Relaxed structures: Cd2SnO4

One point defect at a time was put into Cd2SnO4: Cd vacancy (6-fold site); Cd interstitial. The perfect cell has 28 atoms. Its lattice was held, and the atoms relaxed.

Cd2SnO4 (Imma), relaxed in PBEsol (VASP):
{"group": "Imma", "cell": {"a": 6.417, "b": 6.488, "c": 9.458}, "sites": [["Cd", "4c", 0.25, 0.25, 0.25], ["Cd", "4e", 0, 0.25, 0.8605], ["O", "8h", 0, 0.0106, 0.2842], ["O", "8i", 0.218, 0.25, 0.4997], ["Sn", "4b", 0, 0, 0.5]]}

A neutral Cd vacancy (6-fold site) in Cd2SnO4 (Imma), 28-atom cell, spin-polarized, relaxed in PBEsol (VASP):
{"group": "P2/m", "cell": {"a": 6.417, "b": 6.488, "c": 9.458, "beta": 90.0}, "sites": [["Cd", "1a", 0, 0, 0], ["Cd", "1d", 0.5, 0, 0], ["Cd", "1f", 0, 0.5, 0.5], ["Cd", "2m", 0.238, 0, 0.3899], ["Cd", "2n", 0.2512, 0.5, 0.1117], ["O", "2m", 0.037, 0, 0.7558], ["O", "2m", 0.4701, 0, 0.7438], ["O", "2n", 0.0334, 0.5, 0.7538], ["O", "2n", 0.4634, 0.5, 0.7605], ["O", "4o", 0.2273, 0.2612, 0.5328], ["O", "4o", 0.2518, 0.2347, 0.967], ["Sn", "4o", 0.2556, 0.2536, 0.747]]}

A neutral Cd interstitial in Cd2SnO4 (Imma), 28-atom cell, spin-polarized, relaxed in PBEsol (VASP):
29
Lattice="-6.417 0 0 0 -6.4879 0 0 0 9.4577" pbc="T T T"
Cd -0.111 -3.759 0.182
O -3.317 -3.227 1.912
O -3.318 -0.017 1.92
Cd -4.926 -1.605 2.271
Cd -1.707 -1.605 2.268
Cd -4.815 -4.889 2.432
Cd -1.819 -4.889 2.428
O -0.109 -6.457 2.602
O -0.108 -3.263 2.577
O -5.155 -4.856 4.635
O -1.484 -4.856 4.633
O -5.141 -1.608 4.585
O -1.498 -1.608 4.583
Sn -0.111 -6.486 4.687
Sn -0.111 -3.223 4.704
Cd -3.319 -1.602 5.855
O -0.113 -6.349 6.707
O -0.113 -3.293 6.734
Cd -4.874 -4.839 6.914
Cd -1.77 -4.839 6.91
O -3.322 -6.423 7.242
O -3.321 -3.262 7.259
Cd -0.11 -1.508 8.013
Sn -3.319 -3.201 9.281
Sn -3.319 -0.027 9.273
O -4.656 -4.866 9.356
O -1.982 -4.866 9.353
O -4.718 -1.606 9.39
O -1.921 -1.606 9.388
